Relaxed structures: Cu6Zn3Sn3S8Se4

The amount of P in Cu6Zn3Sn3S8Se4 was varied, by putting it in place of one Se atom (site 4 of 4) in cells of 48 and 24 atoms. In each cell the atoms and the lattice relaxed.

Cu6Zn3Sn3S8Se4 (Cm), relaxed in SG4 (VASP):
{"group": "Cm", "cell": {"a": 7.76, "b": 7.685, "c": 16.881, "beta": 103.24}, "sites": [["Cu", "4b", 0.1653, 0.2495, 0.3279], ["Cu", "4b", 0.3335, 0.2358, 0.6691], ["Cu", "4b", 0.4989, 0.2661, 0.9991], ["S", "2a", 0.0508, 0, 0.0824], ["S", "2a", 0.3848, 0, 0.7513], ["S", "4b", 0.0476, 0.2441, 0.5979], ["S", "4b", 0.2129, 0.2576, 0.9279], ["S", "4b", 0.3804, 0.2422, 0.258], ["Se", "2a", 0.0261, 0.5, 0.0768], ["Se", "2a", 0.1948, 0, 0.4151], ["Se", "2a", 0.2225, 0.5, 0.4141], ["Se", "2a", 0.3616, 0.5, 0.7479], ["Sn", "2a", 0.0062, 0.5, 0.5076], ["Sn", "2a", 0.1734, 0, 0.8392], ["Sn", "2a", 0.3367, 0.5, 0.1691], ["Zn", "2a", 0.0064, 0, 0.5134], ["Zn", "2a", 0.1626, 0.5, 0.8416], ["Zn", "2a", 0.3301, 0, 0.1715]]}

P substituting for Se (site 4 of 4) in Cu6Zn3Sn3S8Se4 (Cm), 12.5% P, relaxed in r2SCAN (our DFT code):
48
Lattice="0 -7.7049 0 7.7853 0 -0.0055 -0.0019 3.8525 16.5947" pbc="T T T"
Cu 0.006 -5.899 0.036
Cu 3.893 -5.665 0.034
Cu 3.893 -2.04 0.034
Cu 0.006 -1.806 0.036
S 5.837 -5.838 1.22
S 1.948 -5.747 1.236
S 1.948 -1.958 1.236
S 5.837 -1.866 1.22
Zn 1.889 -3.852 2.61
Sn 5.859 -3.852 2.65
Zn 5.881 0 2.717
Sn 1.856 0 2.764
S 0.055 -3.852 4.118
S 3.94 0 4.078
Se 3.81 -3.852 4.159
P 7.657 0 4.205
Cu 7.774 -5.79 5.367
Cu 7.774 -1.915 5.367
Cu 3.881 -5.905 5.475
Cu 3.881 -1.8 5.475
S 1.924 -5.812 6.673
S 5.83 -5.732 6.682
S 5.83 -1.973 6.682
S 1.924 -1.893 6.673
Zn 5.836 -3.852 8.087
Zn 1.939 0 8.06
Sn 5.855 0 8.145
Sn 1.967 -3.852 8.161
Se 3.996 -3.852 9.705
Se 7.705 -3.852 9.684
Se 0.101 0 9.69
Se 3.806 0 9.669
Cu 0.011 -1.924 11.147
Cu 3.904 -1.918 11.145
Cu 0.011 1.924 11.147
Cu 3.904 1.918 11.145
S 1.957 -1.976 12.329
S 5.85 -1.871 12.327
S 5.85 1.871 12.327
S 1.957 1.976 12.329
Zn 1.903 -3.852 13.755
Sn 5.859 -3.852 13.786
Sn 1.967 0 13.795
Zn 5.794 0 13.76
S 0.063 -3.852 15.221
S 3.955 0 15.224
Se 3.812 -3.852 15.297
Se 7.704 0 15.298

P substituting for Se (site 4 of 4) in Cu6Zn3Sn3S8Se4 (Cm), 12.5% P, relaxed in PBEsol (our DFT code):
48
Lattice="0 -7.666 0 7.7353 0 -0.0048 -0.0006 3.833 16.4369" pbc="T T T"
Cu 0.007 -5.868 0.034
Cu 3.869 -5.639 0.032
Cu 3.869 -2.027 0.032
Cu 0.007 -1.798 0.034
S 5.8 -5.827 1.19
S 1.937 -5.709 1.207
S 1.937 -1.957 1.207
S 5.8 -1.839 1.19
Zn 1.872 -3.833 2.584
Sn 5.826 -3.833 2.622
Sn 1.837 0 2.743
Zn 5.841 0 2.689
S 0.069 -3.833 4.099
Se 3.773 -3.833 4.137
S 3.926 0 4.059
P 7.593 0 4.195
Cu 7.719 -5.746 5.334
Cu 7.719 -1.92 5.334
Cu 3.854 -5.871 5.421
Cu 3.854 -1.795 5.421
S 1.908 -5.792 6.582
S 5.791 -5.689 6.593
S 5.791 -1.977 6.593
S 1.908 -1.874 6.582
Zn 5.801 -3.833 8.004
Zn 1.928 0 7.972
Sn 1.962 -3.833 8.082
Sn 5.819 0 8.064
Se 3.99 -3.833 9.636
Se 7.646 -3.833 9.611
Se 0.118 0 9.616
Se 3.767 0 9.594
Cu 0.012 -1.914 11.041
Cu 3.88 -1.906 11.039
Cu 0.012 1.914 11.041
Cu 3.88 1.906 11.039
S 1.946 -1.978 12.192
S 5.814 -1.846 12.19
S 5.814 1.846 12.19
S 1.946 1.978 12.192
Zn 1.892 -3.833 13.622
Zn 5.757 0 13.631
Sn 5.824 -3.833 13.654
Sn 1.957 0 13.666
S 0.079 -3.833 15.098
S 3.945 0 15.106
Se 3.776 -3.833 15.175
Se 7.643 0 15.18

P substituting for Se (site 4 of 4) in Cu6Zn3Sn3S8Se4 (Cm), 12.5% P, relaxed in SG4 (VASP):
48
Lattice="0 -7.6504 0 7.7371 0 -0.0055 -0.0019 3.8252 16.4289" pbc="T T T"
Cu 0.006 -5.864 0.039
Cu 3.868 -5.62 0.035
Cu 3.868 -2.03 0.035
Cu 0.006 -1.787 0.039
S 5.8 -5.81 1.191
S 1.936 -5.704 1.21
S 1.936 -1.946 1.21
S 5.8 -1.84 1.191
Zn 1.872 -3.825 2.579
Sn 5.824 -3.825 2.621
Sn 1.831 0 2.748
Zn 5.846 0 2.685
S 3.924 0 4.044
S 0.066 -3.825 4.087
Se 3.775 -3.825 4.135
P 7.594 0 4.193
Cu 7.721 -5.73 5.33
Cu 7.721 -1.921 5.33
Cu 3.856 -5.867 5.419
Cu 3.856 -1.784 5.419
S 1.909 -5.773 6.579
S 5.793 -5.683 6.59
S 5.793 -1.967 6.59
S 1.909 -1.877 6.579
Zn 5.802 -3.825 7.996
Zn 1.931 0 7.958
Sn 1.966 -3.825 8.08
Sn 5.824 0 8.06
Se 3.992 -3.825 9.631
Se 7.649 -3.825 9.6
Se 0.12 0 9.607
Se 3.77 0 9.582
Cu 0.01 -1.91 11.039
Cu 3.879 -1.898 11.038
Cu 0.01 1.91 11.039
Cu 3.879 1.898 11.038
S 1.946 -1.969 12.189
S 5.815 -1.847 12.187
S 5.815 1.847 12.187
S 1.946 1.969 12.189
Zn 1.894 -3.825 13.614
Sn 5.821 -3.825 13.649
Zn 5.76 0 13.624
Sn 1.952 0 13.662
S 0.074 -3.825 15.08
S 3.94 0 15.088
Se 3.778 -3.825 15.169
Se 7.645 0 15.175

P substituting for Se (site 4 of 4) in Cu6Zn3Sn3S8Se4 (Cm), 12.5% P, relaxed in HSE06 (our DFT code):
48
Lattice="0 -7.7155 0 7.8309 0 -0.0076 -0.0063 3.8577 16.7729" pbc="T T T"
Cu 0.006 -5.9 0.035
Cu 3.91 -5.672 0.029
Cu 3.91 -2.043 0.029
Cu 0.006 -1.816 0.035
S 1.957 -5.771 1.272
S 5.871 -5.822 1.256
S 1.957 -1.944 1.272
S 5.871 -1.894 1.256
Zn 1.91 -3.858 2.637
Sn 5.883 -3.858 2.676
Zn 5.902 0 2.735
Sn 1.879 0 2.78
S 0.03 -3.858 4.136
S 3.943 0 4.089
Se 3.851 -3.858 4.186
P 7.721 0 4.219
Cu 7.819 -5.794 5.436
Cu 7.819 -1.922 5.436
Cu 3.903 -5.917 5.528
Cu 3.903 -1.799 5.528
S 1.937 -5.8 6.778
S 5.865 -5.765 6.783
S 5.865 -1.951 6.783
S 1.937 -1.915 6.778
Zn 5.869 -3.858 8.177
Zn 1.948 0 8.161
Sn 5.888 0 8.245
Sn 1.971 -3.858 8.255
Se 3.845 0 9.748
Se 3.996 -3.858 9.775
Se 7.765 -3.858 9.757
Se 0.081 0 9.771
Cu 0.009 -1.928 11.267
Cu 3.923 -1.924 11.258
Cu 0.009 1.928 11.267
Cu 3.923 1.924 11.258
S 1.968 -1.957 12.488
S 5.882 -1.9 12.483
S 5.882 1.9 12.483
S 1.968 1.957 12.488
Zn 1.911 -3.858 13.905
Sn 5.887 -3.858 13.938
Sn 1.971 0 13.943
Zn 5.828 0 13.899
S 0.037 -3.858 15.35
S 3.954 0 15.344
Se 3.849 -3.858 15.436
Se 7.764 0 15.427

P substituting for Se (site 4 of 4) in Cu6Zn3Sn3S8Se4 (Cm), 25% P, relaxed in r2SCAN (our DFT code):
24
Lattice="-3.8905 3.8313 0.0037 -3.8905 -3.8313 0.0037 -0.0057 3.8313 16.6103" pbc="T T T"
Cu -3.883 -2.025 0.062
Cu -3.883 2.025 0.062
S -1.94 1.872 1.247
S -5.83 1.959 1.25
Zn -1.904 0 2.702
Sn -5.932 0 2.761
S -3.845 0 4.092
P -4.024 3.831 4.211
Cu -3.908 -1.909 5.368
Cu -3.908 1.909 5.368
S -5.861 1.876 6.677
S -1.971 1.956 6.673
Zn -5.841 0 8.079
Sn -1.923 0 8.156
Se -3.973 0 9.684
Se -3.784 3.831 9.708
Cu -3.879 1.911 11.162
Cu -3.879 5.751 11.162
S -1.933 1.862 12.346
S -5.824 1.969 12.349
Zn -5.882 3.831 13.788
Sn -1.923 3.831 13.819
S -3.826 0 15.256
Se -3.973 3.831 15.326

P substituting for Se (site 4 of 4) in Cu6Zn3Sn3S8Se4 (Cm), 25% P, relaxed in PBEsol (our DFT code):
24
Lattice="-3.8651 3.8084 0.0033 -3.8651 -3.8084 0.0033 -0.0043 3.8084 16.4595" pbc="T T T"
Cu -3.854 -2.013 0.059
Cu -3.854 2.013 0.059
S -1.924 1.85 1.219
S -5.789 1.958 1.222
Sn -5.899 0 2.741
Zn -1.896 0 2.675
S -3.807 0 4.068
P -4.012 3.808 4.197
Cu -3.891 -1.884 5.336
Cu -3.891 1.884 5.336
S -5.829 1.853 6.585
S -1.964 1.955 6.582
Zn -5.801 0 7.993
Sn -1.903 0 8.079
Se -3.959 0 9.609
Se -3.739 3.808 9.638
Cu -3.85 1.898 11.06
Cu -3.85 5.719 11.06
S -1.917 1.838 12.212
S -5.782 1.971 12.216
Zn -5.842 3.808 13.663
Sn -1.907 3.808 13.695
S -3.784 0 15.141
Se -3.958 3.808 15.211

P substituting for Se (site 4 of 4) in Cu6Zn3Sn3S8Se4 (Cm), 25% P, relaxed in SG4 (VASP):
24
Lattice="-3.8653 3.8019 0.0036 -3.8653 -3.8019 0.0036 -0.0058 3.8019 16.4538" pbc="T T T"
Cu -3.855 -2.015 0.064
Cu -3.855 2.015 0.064
S -5.79 1.95 1.226
S -1.925 1.852 1.222
Sn -5.906 0 2.745
Zn -1.892 0 2.672
S -3.811 0 4.056
P -4.013 3.802 4.199
Cu -3.893 -1.874 5.334
Cu -3.893 1.874 5.334
S -5.831 1.855 6.583
S -1.966 1.947 6.579
Zn -5.802 0 7.984
Sn -1.899 0 8.075
Se -3.957 0 9.598
Se -3.738 3.802 9.633
Cu -3.848 1.892 11.059
Cu -3.848 5.712 11.059
S -1.915 1.839 12.211
S -5.78 1.963 12.215
Zn -5.844 3.802 13.658
Sn -1.914 3.802 13.692
S -3.791 0 15.127
Se -3.96 3.802 15.209

P substituting for Se (site 4 of 4) in Cu6Zn3Sn3S8Se4 (Cm), 25% P, relaxed in HSE06 (our DFT code):
24
Lattice="-3.9117 3.8318 0.004 -3.9117 -3.8318 0.004 -0.0072 3.8318 16.8024" pbc="T T T"
Cu -3.907 -2.022 0.059
Cu -3.907 2.022 0.059
S -5.864 1.94 1.286
S -1.953 1.892 1.282
Zn -1.909 0 2.722
Sn -5.96 0 2.777
S -3.883 0 4.112
P -4.024 3.832 4.238
Cu -3.924 -1.897 5.442
Cu -3.924 1.897 5.442
S -5.886 1.898 6.791
S -1.974 1.934 6.787
Zn -5.873 0 8.187
Sn -1.94 0 8.267
Se -3.98 0 9.773
Se -3.827 3.832 9.791
Cu -3.903 1.914 11.292
Cu -3.903 5.75 11.292
S -5.857 1.946 12.518
S -1.946 1.886 12.514
Zn -5.916 3.832 13.944
Sn -1.94 3.832 13.98
S -3.872 0 15.39
Se -3.98 3.832 15.471
